Relaxed structures: CoNiCu

A uniaxial stress strained CoNiCu along [010]. Positive strain is tensile. Indices refer to the conventional cell of the ordered crystal (Cm). The atoms and the rest of the lattice relaxed, so that the only stress is the imposed one.

CoNiCu (Cm), -1% uniaxial strain along [010], spin-polarized, relaxed in PBEsol (VASP):
{"group": "Cm", "cell": {"a": 9.148, "b": 2.435, "c": 5.955, "beta": 105.15}, "sites": [["Co", "2a", 0.1399, 0, 0.5329], ["Co", "2a", 0.3616, 0.5, 0.4829], ["Cu", "2a", 0.1954, 0, 0.1395], ["Cu", "2a", 0.4701, 0, 0.1926], ["Ni", "2a", 0.0283, 0.5, 0.7996], ["Ni", "2a", 0.3048, 0.5, 0.8524]]}

CoNiCu (Cm), -2% uniaxial strain along [010], spin-polarized, relaxed in PBEsol (VASP):
{"group": "Cm", "cell": {"a": 9.178, "b": 2.41, "c": 5.97, "beta": 105.0}, "sites": [["Co", "2a", 0.1389, 0, 0.532], ["Co", "2a", 0.3624, 0.5, 0.484], ["Cu", "2a", 0.1961, 0, 0.1408], ["Cu", "2a", 0.4695, 0, 0.1912], ["Ni", "2a", 0.0289, 0.5, 0.801], ["Ni", "2a", 0.3042, 0.5, 0.8511]]}

CoNiCu (Cm), -3% uniaxial strain along [010], spin-polarized, relaxed in PBEsol (VASP):
{"group": "Cm", "cell": {"a": 9.206, "b": 2.385, "c": 5.985, "beta": 104.86}, "sites": [["Co", "2a", 0.138, 0, 0.5311], ["Co", "2a", 0.3632, 0.5, 0.4849], ["Cu", "2a", 0.1967, 0, 0.142], ["Cu", "2a", 0.469, 0, 0.1899], ["Ni", "2a", 0.0295, 0.5, 0.8022], ["Ni", "2a", 0.3037, 0.5, 0.8498]]}

CoNiCu (Cm), -3% uniaxial strain along [010], other dimensions held, spin-polarized, relaxed in PBEsol (VASP):
{"group": "Cm", "cell": {"a": 9.117, "b": 2.385, "c": 5.941, "beta": 105.31}, "sites": [["Co", "2a", 0.1385, 0, 0.5315], ["Co", "2a", 0.3623, 0.5, 0.4836], ["Cu", "2a", 0.1961, 0, 0.141], ["Cu", "2a", 0.4695, 0, 0.1911], ["Ni", "2a", 0.0292, 0.5, 0.8016], ["Ni", "2a", 0.3044, 0.5, 0.8513]]}
